Relaxed structures: Ga3Al3As2Sb4

One point defect at a time was put into Ga3Al3As2Sb4: Al vacancy (next to 2 As and 2 Sb); Ga-on-Sb antisite (site 1 of 3); As interstitial. The perfect cell has 24 atoms. Its lattice was held, and the atoms relaxed.

Ga3Al3As2Sb4 (Pmm2), relaxed in r2SCAN:
{"group": "Pmm2", "cell": {"a": 4.242, "b": 12.743, "c": 5.98}, "sites": [["Al", "1c", 0.5, 0, 0.5111], ["Al", "2h", 0.5, 0.3361, 0.4759], ["As", "2g", 0, 0.3385, 0.2506], ["Ga", "1b", 0, 0.5, 0.0121], ["Ga", "2g", 0, 0.1785, 0.0111], ["Sb", "1a", 0, 0, 0.2491], ["Sb", "1d", 0.5, 0.5, 0.7493], ["Sb", "2h", 0.5, 0.1736, 0.7515]]}

Ga3Al3As2Sb4 (Pmm2), relaxed in PBEsol:
{"group": "Pmm2", "cell": {"a": 4.234, "b": 12.709, "c": 5.958}, "sites": [["Al", "1c", 0.5, 0, 0.511], ["Al", "2h", 0.5, 0.3361, 0.4758], ["As", "2g", 0, 0.3386, 0.2505], ["Ga", "1b", 0, 0.5, 0.0121], ["Ga", "2g", 0, 0.1785, 0.0112], ["Sb", "1a", 0, 0, 0.2484], ["Sb", "1d", 0.5, 0.5, 0.7497], ["Sb", "2h", 0.5, 0.1736, 0.7518]]}

A neutral Al vacancy (next to 2 As and 2 Sb) in Ga3Al3As2Sb4 (Pmm2), 24-atom cell, relaxed in r2SCAN:
23
Lattice="-4.2424 0 -5.9803 4.2424 0 -5.9803 0 -12.7434 0" pbc="T T T"
Ga -0.01 -10.461 -11.885
Ga -0.038 -6.245 -11.866
Ga -0.029 -2.405 -11.86
As -0.033 -8.373 -10.496
Sb -0.036 -0.055 -10.511
As 0.057 -4.323 -10.322
Al 2.121 -0.171 -8.926
Al -2.121 -0.047 -8.854
Sb 2.121 -5.922 -7.609
Sb 2.121 -2.654 -7.569
Sb -2.121 -10.533 -7.472
Sb 2.121 -10.519 -7.534
Sb -2.121 -6.336 -7.44
Sb -2.121 -2.261 -7.425
Ga 0.01 -10.461 -5.905
Ga 0.038 -6.245 -5.886
Ga 0.029 -2.405 -5.88
As 0.033 -8.373 -4.516
Sb 0.036 -0.055 -4.531
As -0.057 -4.323 -4.341
Al -2.121 -8.276 -3.176
Al 2.121 -4.294 -3.181
Al 2.121 -8.414 -3.107

A neutral Al vacancy (next to 2 As and 2 Sb) in Ga3Al3As2Sb4 (Pmm2), 24-atom cell, relaxed in PBEsol:
23
Lattice="-4.2339 0 -5.9579 4.2339 0 -5.9579 0 -12.7093 0" pbc="T T T"
Ga -0.011 -10.433 -11.841
Ga -0.045 -6.212 -11.819
Ga -0.039 -2.413 -11.817
As -0.035 -8.342 -10.463
Sb -0.039 -0.062 -10.482
As 0.101 -4.31 -10.242
Al 2.117 -0.184 -8.896
Al -2.117 -0.052 -8.818
Sb 2.117 -5.866 -7.601
Sb 2.117 -2.692 -7.569
Sb 2.117 -10.495 -7.514
Sb -2.117 -10.504 -7.443
Sb -2.117 -6.309 -7.405
Sb -2.117 -2.264 -7.391
Ga 0.011 -10.433 -5.883
Ga 0.045 -6.212 -5.861
Ga 0.039 -2.413 -5.859
As 0.035 -8.342 -4.505
Sb 0.039 -0.062 -4.524
As -0.101 -4.31 -4.284
Al -2.117 -8.244 -3.163
Al 2.117 -4.282 -3.183
Al 2.117 -8.384 -3.093

A neutral Ga-on-Sb antisite (site 1 of 3) in Ga3Al3As2Sb4 (Pmm2), 24-atom cell, relaxed in r2SCAN:
24
Lattice="-4.2424 0 -5.9803 4.2424 0 -5.9803 0 -12.7434 0" pbc="T T T"
Ga -0.004 -6.384 -11.876
Ga -0.009 -2.265 -11.888
Sb -0.008 -12.724 -10.48
As -0.009 -8.441 -10.454
As -0.009 -4.315 -10.461
Al -2.121 -12.733 -8.886
Al 2.121 -12.616 -8.909
Ga 2.121 -10.514 -7.48
Sb -2.121 -6.378 -7.46
Sb 2.121 -6.438 -7.483
Sb 2.121 -2.171 -7.488
Sb -2.121 -10.533 -7.42
Sb -2.121 -2.21 -7.45
Ga 0.153 -10.454 -5.956
Ga 4.089 -10.454 -5.956
Ga 0.004 -6.384 -5.896
Ga 0.009 -2.265 -5.908
Sb 0.008 -12.724 -4.5
As 0.009 -8.441 -4.474
As 0.009 -4.315 -4.481
Al -2.121 -8.587 -3.161
Al 2.121 -8.475 -3.117
Al -2.121 -4.3 -3.145
Al 2.121 -4.287 -3.118

A neutral Ga-on-Sb antisite (site 1 of 3) in Ga3Al3As2Sb4 (Pmm2), 24-atom cell, relaxed in PBEsol:
24
Lattice="-4.2339 0 -5.9579 4.2339 0 -5.9579 0 -12.7093 0" pbc="T T T"
Ga -0.006 -6.366 -11.834
Ga -0.011 -2.26 -11.845
Sb -0.006 -12.69 -10.447
As -0.009 -8.416 -10.415
As -0.009 -4.304 -10.424
Al -2.117 -12.696 -8.853
Al 2.117 -12.575 -8.872
Sb 2.117 -6.426 -7.457
Sb 2.117 -2.163 -7.464
Sb -2.117 -10.505 -7.381
Ga 2.117 -10.483 -7.446
Sb -2.117 -6.362 -7.429
Sb -2.117 -2.204 -7.42
Ga 0.155 -10.425 -5.933
Ga 4.079 -10.425 -5.933
Ga 0.006 -6.366 -5.876
Ga 0.011 -2.26 -5.887
Sb 0.006 -12.69 -4.489
As 0.009 -8.416 -4.457
As 0.009 -4.304 -4.466
Al -2.117 -8.57 -3.15
Al 2.117 -8.456 -3.104
Al -2.117 -4.291 -3.134
Al 2.117 -4.277 -3.107

A neutral As interstitial in Ga3Al3As2Sb4 (Pmm2), 24-atom cell, relaxed in r2SCAN:
25
Lattice="-4.2424 0 -5.9803 4.2424 0 -5.9803 0 -12.7434 0" pbc="T T T"
Ga -0.004 -2.215 -11.929
Sb 0 -12.7 -10.486
As 0.179 -8.369 -10.517
As 0.032 -4.243 -10.494
Al -1.833 -8.255 -9.143
Al 1.944 -8.509 -8.876
Al 2.042 -12.696 -8.803
Sb -2.377 -10.423 -7.643
Sb 2.243 -6.24 -7.575
Sb -2.037 -6.239 -7.472
Sb 2.091 -2.197 -7.457
Sb -2.124 -2.133 -7.499
Sb 1.793 -10.559 -7.219
Ga 0.106 -6.08 -6.002
Ga -0.028 -2.349 -5.962
Ga 4.093 -10.427 -5.908
Ga -4.17 -6.295 -5.926
Ga -0.44 -10.911 -5.846
As 0.992 -8.105 -5.115
As 0.041 -4.233 -4.465
Sb -0.116 -0.292 -4.405
As -0.343 -9.549 -3.816
Al -2.082 -4.187 -3.208
Al 2.164 -4.192 -3.161
Al 2.076 -12.694 -3.001

A neutral As interstitial in Ga3Al3As2Sb4 (Pmm2), 24-atom cell, relaxed in PBEsol:
25
Lattice="-4.2339 0 -5.9579 4.2339 0 -5.9579 0 -12.7093 0" pbc="T T T"
Ga -0.003 -2.202 -11.89
Sb 0.034 -12.659 -10.457
As 0.192 -8.339 -10.491
As 0.03 -4.225 -10.461
Al -1.83 -8.216 -9.127
Al 2.073 -12.627 -8.774
Al 1.959 -8.464 -8.844
Sb -2.394 -10.374 -7.628
Sb 2.208 -6.209 -7.524
Sb -2.115 -2.114 -7.471
Sb -2.053 -6.214 -7.447
Sb 2.089 -2.169 -7.436
Sb 1.764 -10.508 -7.185
Ga 0.069 -6.111 -5.951
Ga 4.067 -10.395 -5.888
Ga -4.181 -6.272 -5.908
Ga -0.023 -2.371 -5.945
Ga -0.48 -10.886 -5.809
As 1.004 -8.164 -5.158
As 0.035 -4.247 -4.436
Sb -0.082 -0.312 -4.389
As -0.312 -9.576 -3.734
Al -2.088 -4.162 -3.19
Al 2.163 -4.168 -3.15
Al 2.108 -12.643 -2.993
